Relaxed structures: Mn2FePtNi8

In Mn2FePtNi8, a fraction x of the Ni atoms was replaced by Pd. Every composition used one cell of 12 atoms with 8 of these sites, and the atoms and the lattice relaxed.

Mn2FePtNi8 (Cm), spin-polarized, relaxed in r2SCAN:
{"group": "Cm", "cell": {"a": 8.789, "b": 5.088, "c": 6.207, "beta": 90.18}, "sites": [["Fe", "2a", 0.496, 0.5, 0.0075], ["Mn", "2a", 0.1659, 0.5, 0.6645], ["Mn", "2a", 0.3372, 0, 0.3286], ["Ni", "2a", 0.0004, 0.5, 0.9991], ["Ni", "2a", 0.3345, 0.5, 0.3318], ["Ni", "4b", 0.0825, 0.2511, 0.3253], ["Ni", "4b", 0.2515, 0.254, 0.0052], ["Ni", "4b", 0.4163, 0.2515, 0.6693], ["Pt", "2a", 0.1655, 0, 0.669]]}

Mn2FePtNi6Pd2 (P1), spin-polarized, relaxed in PBEsol:
12
Lattice="0.0138 -2.5902 4.5001 0.0316 2.5437 4.4733 -6.2759 -0.0217 -0.0337" pbc="T T T"
Pt -2.029 0.009 1.494
Mn -4.243 -0.021 2.958
Pd -2.101 -1.296 3.745
Ni -2.011 1.278 3.718
Ni 0.018 -0.027 4.49
Ni -4.241 -1.342 5.223
Pd -4.177 1.21 5.187
Mn -2.019 -0.041 5.997
Ni -6.215 -1.317 6.718
Ni -6.213 1.204 6.714
Ni -4.192 -0.078 7.448
Fe -6.189 -0.057 8.887

Mn2FePtNiPd7 (Cm), spin-polarized, relaxed in PBEsol:
{"group": "Cm", "cell": {"a": 9.333, "b": 5.412, "c": 6.6, "beta": 90.55}, "sites": [["Fe", "2a", 0.0008, 0, 0.9991], ["Mn", "2a", 0.1667, 0.5, 0.6685], ["Mn", "2a", 0.3328, 0, 0.3318], ["Ni", "2a", 0.0001, 0.5, 0.0021], ["Pd", "2a", 0.3314, 0.5, 0.3343], ["Pd", "4b", 0.0792, 0.2511, 0.3251], ["Pd", "4b", 0.2502, 0.2502, 0.0001], ["Pd", "4b", 0.4206, 0.2486, 0.6746], ["Pt", "2a", 0.1683, 0, 0.6645]]}

Mn2FePtPd8 (Cm), spin-polarized, relaxed in PBEsol:
{"group": "Cm", "cell": {"a": 9.423, "b": 5.439, "c": 6.656, "beta": 90.04}, "sites": [["Fe", "2a", 0.4992, 0.5, 0.999], ["Mn", "2a", 0.1669, 0.5, 0.3347], ["Mn", "2a", 0.3335, 0, 0.6658], ["Pd", "2a", 0.0002, 0.5, 0.002], ["Pd", "2a", 0.1655, 0, 0.3296], ["Pd", "4b", 0.0833, 0.2491, 0.6683], ["Pd", "4b", 0.2502, 0.2498, 0.9999], ["Pd", "4b", 0.4166, 0.2511, 0.3318], ["Pt", "2a", 0.3344, 0.5, 0.6688]]}
